Monoclinic Cu4PtNi from first principles

This crystal was built from Ru4PtNi (Amm2; itself made from Ru by substitution) by rearranging the Ni and Pt atoms into a pattern of space group Pm, then replacing Ru by Cu.

How was it computed?
The DFT code relaxed the cell in r2SCAN, with the DFT code's soft PAW datasets, plane waves to 500 eV, Gaussian smearing of 0.1 eV. That geometry also served for the hybrid HSE06. A copy was also relaxed with PBEsol and the machine-learned potential MACE-MPA-0.

Computing times, on virtual CPUs of a shared AMD EPYC server
Method | k-points | One run
r2SCAN | 6×7×5 | 3.4 min on 1 CPU
PBEsol | 6×7×5 | 2 min on 1 CPU
HSE06 | 6×7×5 | 2.7 min on 8 CPUs
HSEsol | 6×7×5 | 2.4 min on 8 CPUs
MACE-MPA-0 | n/a | under 1 s on 1 CPU
One run is the wall time to compute the 12-atom cell from scratch, at fixed geometry with those k-points, plus any analysis of its bands, orbitals and charges, which differs between methods.

The properties listed below are for a state with no moment on Ni. HSE06 tends to make a metal's bands too wide and its moments too large, so a GGA is often nearer to measurement. The density of states is a broadened average over interpolated bands, and can be 20% or more from the value at the Fermi level itself.

What does the calculation predict?
Formation energy (eV/atom): r2SCAN gives −0.052, PBEsol gives −0.048, MACE-MPA-0 gives −0.056
Volume per atom (Å³): r2SCAN gives 12.04, PBEsol gives 11.89, MACE-MPA-0 gives 12.52
Density of states within 0.4 eV of E_F (states/eV per atom): r2SCAN gives 0.53, HSE06 gives 0.31, PBEsol gives 0.59

It has no band gap in r2SCAN. It has none in HSE06 or HSEsol either.

What is known of its stability?
At 0 K, MACE-MPA-0 finds no imaginary vibration in a supercell of 48 atoms.

Where are the atoms?
Monoclinic, Pm (No. 6), with a = 5.135 Å, b = 4.218 Å, c = 6.778 Å, β = 100.3°
Ni 1b (0.056, 1/2, 0.224), 1b (0.721, 1/2, 0.887)
Pt 1b (0.564, 1/2, 0.226), 1b (0.213, 1/2, 0.884)
Cu 1a (0.934, 0, 0.774), 1a (0.450, 0, 0.777), 1a (0.111, 0, 0.443), 1a (0.613, 0, 0.450), 1b (0.888, 1/2, 0.555), 1b (0.387, 1/2, 0.555), 1a (0.788, 0, 0.108), 1a (0.276, 0, 0.116)